Monoclinic MnRuSi from first principles

This crystal was modelled from MnFeSi (P3m1) by replacing Fe by Ru.

How was it computed?
Structure relaxed by PBEsol in our DFT code. Also run on that structure: v2-sregTM (VASP). Relaxed separately: the machine-learned potential SevenNet-l3i5.

Computing times, on virtual CPUs of a shared AMD EPYC server
Method | k-points | One run
PBEsol (our DFT code) | 9×9×9 | 2.9 min on 4 CPUs
r2SCAN (our DFT code) | 9×9×9 | 3.7 min on 4 CPUs
v2-sregTM (VASP) | 9×9×9 | not given
SevenNet-l3i5 | n/a | under 1 s on 1 CPU
PBEsol+DMFT (w2dynamics) | 10×10×6 | not given
One run is the wall time to compute the 12-atom cell from scratch, at fixed geometry with those k-points, plus any analysis of its bands, orbitals and charges, which differs between methods. DMFT's k-points and times are for primitive cells, which can have fewer atoms, and one run covers its bands and all the iterations of its loop.

To within 0.02 Å, the relaxed crystal has the higher symmetry P3m1. In a test of crystals so near a higher symmetry, about one in twenty had stopped over 1 meV per atom short of its minimum. The formation energy's elemental references include antiferromagnetic fcc Mn. v2-sregTM is a simplified and regularised form of Tao and Mo's meta-GGA. The density of states is a broadened average over interpolated bands, and can be 20% or more from the value at the Fermi level itself. Bulk MnRuSi was computed with one antiparallel order, which can lower its symmetry. At its relaxed geometry under PBEsol, the parallel order ends within 15 meV per magnetic atom, so the true order is left open.

Where are the atoms?
The crystal is monoclinic (Cm). Its 12-atom cell in extended XYZ format, in Å:
12
Lattice="-4.0433 0 0 2.0216 -3.4953 -5.024 2.0216 -3.4972 5.0252" pbc="T T T"
Si -2.022 -1.166 -1.639
Si 2.022 -5.829 1.55
Si 0 -4.662 -1.638
Si 0 -2.333 1.55
Mn 2.022 -3.496 -4.976
Mn 0 -4.66 0.807
Mn 2.022 -3.497 0.049
Mn -2.022 -1.164 0.806
Ru -2.022 -3.495 -2.538
Ru 0 -2.329 -0.883
Ru -2.022 -3.496 2.486
Ru 2.022 -5.826 -0.883

What does the calculation predict?
Property | PBEsol | SevenNet-l3i5 | v2-sregTM
Formation energy (eV/atom) | −0.516 | −0.405 | n/a
Volume per atom (Å³) | 11.84 | 12.32 | n/a
Density of states within 0.4 eV of E_F (states/eV per atom) | 0.43 | n/a | 0.36

It has no band gap in PBEsol, and the states at the Fermi level are mainly Mn d and Ru d. The hybrid HSE06 in our DFT code has no result, as its electronic state failed the program's own checks. Dynamical mean-field theory (PBEsol+DMFT in w2dynamics; U = 6 eV and J = 0.76 eV on Mn d; U = 4.7 eV and J = 0.62 eV on Ru d) describes the paramagnet at 600 K. Such results depend on U and J. The paramagnet is a bad metal, in which d electrons of Mn scatter too strongly to form quasiparticles, so it has no mass enhancement. It has unscreened d moments of up to 2.6 μB.